Relaxed structures: WReS4

In WReS4, every S atom was replaced by Se or Te. Each began in the structure of WReS4, and the atoms and the lattice relaxed within its symmetry.

WReSe4 (P-6m2), held on the lattice of WReS4, relaxed in rev-vdW-DF2 (VASP):
{"group": "P-6m2", "cell": {"a": 3.176, "c": 12.219}, "sites": [["Re", "1e", "2/3", "1/3", 0], ["Se", "2g", 0, 0, 0.1412], ["Se", "2i", "2/3", "1/3", 0.3595], ["W", "1b", 0, 0, 0.5]]}
